Relaxed structures: Zn7S3Te4

One point defect at a time was put into Zn7S3Te4: S vacancy (site 1 of 2); S vacancy (site 2 of 2). The perfect cell has 28 atoms. Its lattice was held, and the atoms relaxed.

Zn7S3Te4 (Imm2), relaxed in r2SCAN+D4:
{"group": "Imm2", "cell": {"a": 4.096, "b": 28.862, "c": 5.715}, "sites": [["S", "2b", 0, 0.5, 0.7447], ["S", "4d", 0, 0.0619, 0.7481], ["Te", "4d", 0, 0.2093, 0.7496], ["Te", "4d", 0, 0.3661, 0.7484], ["Zn", "2a", 0, 0, 0.4739], ["Zn", "4d", 0, 0.1295, 0.5254], ["Zn", "4d", 0, 0.2873, 0.5222], ["Zn", "4d", 0, 0.4384, 0.4719]]}

A neutral S vacancy (site 1 of 2) in Zn7S3Te4 (Imm2), 28-atom cell, relaxed in HSE06:
27
Lattice="-4.1328 0 5.7774 4.1328 0 5.7774 2.0664 14.5675 2.8887" pbc="T T T"
S -0.018 0.002 1.494
Zn 0.333 1.839 2.817
Zn -0.047 6.227 2.844
S 2.065 1.827 4.397
Te 2.066 6.133 4.36
Te 2.065 10.693 4.377
Zn -2.065 0.421 5.65
Zn -2.059 2.994 5.579
Zn 2.066 3.831 5.682
Zn 2.058 8.398 5.706
Zn 2.053 12.798 5.973
Te -0.056 3.968 7.196
Te 4.192 3.958 7.188
Te 4.147 8.461 7.244
Te -0.015 8.524 7.264
S 4.132 12.771 7.269
S -0.001 12.908 7.272
Zn -0.343 1.832 8.581
Zn 0.049 6.265 8.621
Zn 4.127 10.788 8.552
Zn 0.007 10.911 8.57
Zn 4.133 14.538 8.88
Te 2.066 5.881 10.199
Te 2.067 10.624 10.163
S 2.083 14.552 10.16
Zn 2.077 8.236 11.425
Zn 2.079 12.765 11.74

A neutral S vacancy (site 1 of 2) in Zn7S3Te4 (Imm2), 28-atom cell, relaxed in PBEsol (doubtful: this method may have relaxed the cell to another structure than the given one):
27
Lattice="-4.0808 0 5.6964 4.0808 0 5.6964 2.0404 14.3881 2.8482" pbc="T T T"
Te 0.225 3.776 1.361
S -0.033 0.137 1.528
Zn 0.025 6.047 2.702
Zn -0.17 1.903 3.183
Te 2.056 6.043 4.309
Te 2.046 10.59 4.315
S 1.945 1.82 4.364
Zn -1.791 2.98 5.262
Zn 2.159 3.768 5.647
Zn 2.06 8.301 5.604
Zn -1.995 0.324 5.692
Zn 2.072 0.017 5.907
Zn 2.028 12.707 5.861
Te 0.008 3.924 7.084
Te 4.127 8.329 7.133
S -0.027 12.772 7.15
Te 0.009 8.423 7.156
S 4.064 12.63 7.172
Zn -0.545 1.83 8.416
Zn 4.085 10.651 8.413
Zn 0.007 10.788 8.422
Zn 0.054 6.179 8.497
Te 2.098 5.758 10.003
Te 2.044 10.483 10.008
S 2.004 14.381 9.998
Zn 2.083 8.102 11.239
Zn 2.006 12.607 11.578

A neutral S vacancy (site 1 of 2) in Zn7S3Te4 (Imm2), 28-atom cell, relaxed in r2SCAN:
27
Lattice="-4.1113 0 5.7394 4.1113 0 5.7394 2.0556 14.4938 2.8697" pbc="T T T"
S -0.012 0.003 1.481
Zn 0.323 1.821 2.815
Zn -0.045 6.19 2.82
Te 2.054 6.1 4.334
Te 2.055 10.643 4.348
S 2.054 1.813 4.378
Zn -2.047 2.956 5.541
Zn -2.046 0.437 5.6
Zn 2.055 3.807 5.647
Zn 2.047 8.357 5.666
Zn 2.043 12.739 5.936
Te 4.172 3.927 7.142
Te -0.056 3.939 7.151
Te 4.126 8.417 7.196
Te -0.016 8.484 7.216
S 4.111 12.711 7.221
S -0.001 12.854 7.222
Zn -0.343 1.816 8.537
Zn 4.107 10.737 8.492
Zn 0.006 10.866 8.508
Zn 0.045 6.23 8.56
Zn 4.113 14.464 8.829
Te 2.055 5.85 10.129
Te 2.056 10.576 10.094
S 2.066 14.48 10.089
Zn 2.066 8.197 11.343
Zn 2.067 12.706 11.664

A neutral S vacancy (site 1 of 2) in Zn7S3Te4 (Imm2), 28-atom cell, relaxed in r2SCAN+D4:
27
Lattice="-4.0955 0 5.7155 4.0955 0 5.7155 2.0478 14.4308 2.8577" pbc="T T T"
S -0.005 0.012 1.471
Zn 0.297 1.816 2.834
Zn -0.042 6.153 2.801
Te 2.047 6.072 4.318
Te 2.048 10.601 4.329
S 2.044 1.804 4.369
Zn -2.034 2.969 5.471
Zn -2.043 0.447 5.574
Zn 2.049 3.791 5.632
Zn 2.04 8.323 5.636
Zn 2.039 12.69 5.911
Te -0.061 3.916 7.121
Te 4.165 3.904 7.11
Te -0.014 8.447 7.188
Te 4.11 8.377 7.168
S 4.095 12.658 7.191
S -0.002 12.807 7.188
Zn -0.325 1.806 8.524
Zn 0.044 6.195 8.518
Zn 4.09 10.69 8.456
Zn 0.007 10.825 8.468
Zn 4.097 14.404 8.801
S 2.05 14.419 10.043
Te 2.048 5.803 10.085
Te 2.047 10.523 10.054
Zn 2.059 8.148 11.297
Zn 2.055 12.65 11.616

A neutral S vacancy (site 2 of 2) in Zn7S3Te4 (Imm2), 28-atom cell, relaxed in HSE06:
27
Lattice="-4.1328 0 5.7774 4.1328 0 5.7774 2.0664 14.5675 2.8887" pbc="T T T"
Te 0.003 3.677 1.56
Zn 0.016 6.048 2.827
Zn 0.006 1.266 2.873
S -2.1 1.849 4.337
S 2.1 1.866 4.35
Te 2.079 6.167 4.412
Te 2.07 10.89 4.448
Zn -1.687 0 5.612
Zn 1.683 0 5.605
Zn -2.108 3.774 5.693
Zn 2.108 3.817 5.697
Zn 2.082 8.52 5.716
Zn 2.073 13.302 5.762
S -0.002 0 7.249
Te -0.005 3.926 7.245
S -0.034 12.718 7.226
S 4.167 12.701 7.238
Te 4.145 8.401 7.301
Te -0.012 8.488 7.26
Zn -0.014 6.21 8.58
Zn -0.042 10.793 8.582
Zn 4.175 10.751 8.585
Zn -0.003 1.846 8.859
Te 2.054 6.079 10.149
Te 2.062 10.641 10.134
Zn 2.053 8.357 11.469
Zn 2.063 12.721 11.747

A neutral S vacancy (site 2 of 2) in Zn7S3Te4 (Imm2), 28-atom cell, relaxed in PBEsol:
27
Lattice="-4.0808 0 5.6964 4.0808 0 5.6964 2.0404 14.3881 2.8482" pbc="T T T"
Te 0.004 3.615 1.543
Zn 0.008 1.237 2.843
Zn 0.018 5.962 2.778
S -2.06 1.824 4.262
S 2.06 1.844 4.277
Te 2.052 6.093 4.356
Te 2.044 10.773 4.391
Zn 1.658 0 5.542
Zn -1.666 0 5.55
Zn -2.083 3.718 5.607
Zn 2.083 3.766 5.612
Zn 2.059 8.426 5.626
Zn 2.049 13.152 5.691
Te -0.006 3.878 7.143
S 4.1 12.545 7.125
S -0.019 12.564 7.11
S -0.003 0 7.167
Te 4.093 8.296 7.205
Te -0.012 8.391 7.158
Zn -0.015 6.138 8.452
Zn 4.124 10.622 8.46
Zn -0.043 10.67 8.455
Zn -0.004 1.819 8.742
Te 2.028 5.997 10.006
Te 2.035 10.51 9.992
Zn 2.025 8.25 11.301
Zn 2.036 12.569 11.59

A neutral S vacancy (site 2 of 2) in Zn7S3Te4 (Imm2), 28-atom cell, relaxed in r2SCAN:
27
Lattice="-4.1113 0 5.7394 4.1113 0 5.7394 2.0556 14.4938 2.8697" pbc="T T T"
Te 0.004 3.647 1.547
Zn 0.007 1.242 2.844
Zn 0.016 6.01 2.804
S -2.083 1.833 4.307
S 2.083 1.851 4.32
Te 2.067 6.135 4.384
Te 2.059 10.846 4.417
Zn -1.677 0 5.589
Zn 1.672 0 5.582
Zn -2.096 3.749 5.651
Zn 2.096 3.792 5.656
Zn 2.072 8.483 5.674
Zn 2.062 13.252 5.714
S -0.002 0 7.213
Te -0.005 3.902 7.199
Te -0.012 8.448 7.212
S 4.138 12.643 7.189
S -0.027 12.661 7.176
Te 4.123 8.359 7.254
Zn -0.014 6.178 8.52
Zn -0.04 10.745 8.521
Zn 4.151 10.702 8.525
Zn -0.003 1.833 8.81
Te 2.043 6.045 10.082
Te 2.05 10.592 10.068
Zn 2.042 8.316 11.39
Zn 2.052 12.661 11.679

A neutral S vacancy (site 2 of 2) in Zn7S3Te4 (Imm2), 28-atom cell, relaxed in r2SCAN+D4:
27
Lattice="-4.0955 0 5.7155 4.0955 0 5.7155 2.0478 14.4308 2.8577" pbc="T T T"
Te 0.003 3.629 1.537
Zn 0.007 1.236 2.82
Zn 0.016 5.981 2.786
S -2.068 1.821 4.287
S 2.068 1.84 4.3
Te 2.058 6.109 4.365
Te 2.051 10.802 4.395
Zn -1.683 0 5.587
Zn 1.675 0 5.578
Zn -2.084 3.73 5.624
Zn 2.084 3.776 5.627
Zn 2.064 8.449 5.644
Zn 2.055 13.194 5.678
S -0.02 12.61 7.145
S -0.002 0 7.195
Te -0.005 3.883 7.172
Te 4.106 8.321 7.222
Te -0.011 8.413 7.182
S 4.116 12.591 7.157
Zn -0.013 6.152 8.482
Zn -0.036 10.7 8.482
Zn 4.132 10.655 8.485
Zn -0.003 1.823 8.782
Te 2.037 6.018 10.04
Te 2.043 10.548 10.029
Zn 2.035 8.279 11.339
Zn 2.045 12.607 11.64
